Ru4NiAl4Ge (Cm)

This crystal was modelled from Ru4NiSi5 (C2/m; itself made from RuSi by substitution) by replacing Si by Ge, then replacing 80% of the Ge by Al in an ordered pattern.

The DFT code relaxed the cell in r2SCAN, with the DFT code's soft PAW datasets, plane waves to 500 eV, Gaussian smearing of 0.1 eV. A copy was also relaxed with the hybrid HSE06 and PBEsol.

Computing times, on virtual CPUs of a shared AMD EPYC server
Method | k-points | One run
r2SCAN | 8×8×6 | 1.9 min on 1 CPU
PBEsol | 8×8×6 | 88 s on 1 CPU
r2SCAN+rVV10 | 8×8×6 | 77 s on 1 CPU
HSE12 | 8×8×6 | 96 s on 8 CPUs
HSE06 | 8×8×6 | 1.8 min on 8 CPUs
One run is the wall time to compute the 10-atom cell from scratch, at fixed geometry with those k-points, plus any analysis of its bands, orbitals and charges, which differs between methods.

The properties listed below are for a state with no moment on Ni. HSE06 tends to make a metal's bands too wide and its moments too large, so a GGA is often nearer to measurement. The density of states is a broadened average over interpolated bands, and can be 20% or more from the value at the Fermi level itself.

The crystal is monoclinic, Cm (No. 8), with a = 12.575 Å, b = 4.193 Å, c = 5.120 Å, β = 105.9°. Its sites are Al 2a (0.6987, 0, 0.305), 2a (0.5020, 0, 0.513), 2a (0.2958, 0, 0.686), 2a (0.1044, 0, 0.894); Ge 2a (0.8973, 0, 0.102); Ni 2a (0.4998, 0, 0.002); Ru 2a (0.9031, 0, 0.617), 2a (0.6998, 0, 0.804), 2a (0.3059, 0, 0.198), 2a (0.0932, 0, 0.381).

Formation energy (eV/atom): r2SCAN gives −0.689, HSE06 gives −0.839, PBEsol gives −0.637
Volume per atom (Å³): r2SCAN gives 12.99, HSE06 gives 12.86, PBEsol gives 12.91
Density of states within 0.4 eV of E_F (states/eV per atom): r2SCAN gives 0.28, HSE06 gives 0.19, PBEsol gives 0.33

It has no band gap in r2SCAN, and the states at the Fermi level are mainly Ru d. It has none in HSE12 or HSE06 either.

At 0 K, PBEsol finds no imaginary vibration at the zone centre. Its r2SCAN energy of mixing from Ru4NiGe5 and Ru4NiAl5 in the C2/m structure is −62 meV/atom.